Orthorhombic Zr2Ir2SiGe from first principles

Zr2Ir2SiGe was modelled from ZrIrGe (Pnma) by replacing 50% of the Ge by Si in an ordered pattern.

How was it computed?
Our DFT code relaxed the cell in r2SCAN, with our DFT code's soft PAW datasets, plane waves to 500 eV, Gaussian smearing of 0.1 eV. A copy was also relaxed with the hybrid HSE06 (our DFT code) and the machine-learned potential SevenNet-0.

Computing times, on virtual CPUs of a shared AMD EPYC server
Method | k-points | One run
r2SCAN (our DFT code) | 5×8×4 | 1.8 min on 1 CPU
r2SCAN (VASP) | 5×8×4 | not given
r2SCAN+rVV10 (our DFT code) | 5×8×4 | 85 s on 1 CPU
mBEEF (VASP) | 5×8×4 | not given
HSE06 (our DFT code) | 5×8×4 | 94 s on 6 CPUs
SevenNet-0 | n/a | under 1 s on 1 CPU
One run is the wall time to compute the 12-atom cell from scratch, at fixed geometry with those k-points, plus any analysis of its bands, orbitals and charges, which differs between methods.

HSE06 tends to make a metal's bands too wide and its moments too large, so a GGA is often nearer to measurement. The density of states is a broadened average over interpolated bands, and can be 20% or more from the value at the Fermi level itself.

What does the calculation predict?
Property | Method and value
Formation energy (eV/atom) | r2SCAN gives −1.086, HSE06 gives −1.181, SevenNet-0 gives −0.994
Volume per atom (Å³) | r2SCAN gives 16.41, HSE06 gives 16.25, SevenNet-0 gives 16.77
Bulk modulus (GPa) | r2SCAN gives 207, HSE06 gives 213, SevenNet-0 gives 174
Density of states within 0.4 eV of E_F (states/eV per atom) | r2SCAN gives 0.51, HSE06 gives 0.43
Shear modulus (GPa) | r2SCAN gives 109, HSE06 gives 117, SevenNet-0 gives 39
Debye temperature from elasticity (K) | r2SCAN gives 405, HSE06 gives 420, SevenNet-0 gives 249

It has no band gap in r2SCAN, and the states at the Fermi level are mainly Zr d and Ir d. It has none in HSE06 either.

What is known of its stability?
At 0 K, PBEsol in our DFT code finds no imaginary vibration at the zone centre.

Where are the atoms?
Orthorhombic, Pmn21 (No. 31), with a = 4.000 Å, b = 6.596 Å, c = 7.465 Å
Si 2a (0, 0.027, 0.117)
Ge 2a (0, 0.522, 0.382)
Zr 2a (0, 0.771, 0.815), 2a (0, 0.265, 0.685)
Ir 2a (0, 0.908, 0.434), 2a (0, 0.392, 0.066)